Relaxed structures: Ru2Co2Zn2SiGe

Shear strain was applied to Ru2Co2Zn2SiGe between [100] and [001]. The strain is the decrease of the right angle between them, in hundredths of a radian. Indices refer to the conventional cell of the ordered crystal (P-4m2). On the cubic axes of the simpler crystal in which Si and Ge aren't told apart, [001] is of the type <100> and [100] is of the type <110>. Only the atoms relaxed in the strained cells.

Ru2Co2Zn2SiGe (P-4m2), relaxed in PBEsol (VASP):
{"group": "P-4m2", "cell": {"a": 4.083, "c": 5.782}, "sites": [["Co", "2g", 0, 0.5, 0.7547], ["Ge", "1c", 0.5, 0.5, 0.5], ["Ru", "2g", 0, 0.5, 0.2448], ["Si", "1a", 0, 0, 0], ["Zn", "1b", 0.5, 0.5, 0], ["Zn", "1d", 0, 0, 0.5]]}

Ru2Co2Zn2SiGe (P-4m2), +2.25% shear strain between [100] and [001], relaxed in PBEsol (VASP):
{"group": "Pm", "cell": {"a": 4.083, "b": 4.083, "c": 5.782, "beta": 91.29}, "sites": [["Co", "1a", 0.0033, 0, 0.5045], ["Co", "1b", 0.5032, 0.5, 0.9952], ["Ge", "1b", 0.9971, 0.5, 0.2501], ["Ru", "1a", 0.9974, 0, 0.9948], ["Ru", "1b", 0.498, 0.5, 0.5052], ["Si", "1a", 0.4967, 0, 0.7501], ["Zn", "1a", 0.5018, 0, 0.25], ["Zn", "1b", 0.0025, 0.5, 0.75]]}

Ru2Co2Zn2SiGe (P-4m2), +4.5% shear strain between [100] and [001], relaxed in PBEsol (VASP):
{"group": "Pm", "cell": {"a": 4.084, "b": 4.083, "c": 5.783, "beta": 92.58}, "sites": [["Co", "1a", 0.0064, 0, 0.5041], ["Co", "1b", 0.5062, 0.5, 0.9947], ["Ge", "1b", 0.9942, 0.5, 0.2505], ["Ru", "1a", 0.995, 0, 0.9948], ["Ru", "1b", 0.4962, 0.5, 0.5054], ["Si", "1a", 0.4934, 0, 0.7506], ["Zn", "1a", 0.5037, 0, 0.25], ["Zn", "1b", 0.005, 0.5, 0.7499]]}

Ru2Co2Zn2SiGe (P-4m2), +6.75% shear strain between [100] and [001], relaxed in PBEsol (VASP):
{"group": "Pm", "cell": {"a": 4.085, "b": 4.083, "c": 5.785, "beta": 93.87}, "sites": [["Co", "1a", 0.0092, 0, 0.5034], ["Co", "1b", 0.5089, 0.5, 0.9941], ["Ge", "1b", 0.9914, 0.5, 0.251], ["Ru", "1a", 0.9929, 0, 0.9948], ["Ru", "1b", 0.4946, 0.5, 0.5057], ["Si", "1a", 0.4901, 0, 0.7513], ["Zn", "1a", 0.5055, 0, 0.2499], ["Zn", "1b", 0.0074, 0.5, 0.7499]]}
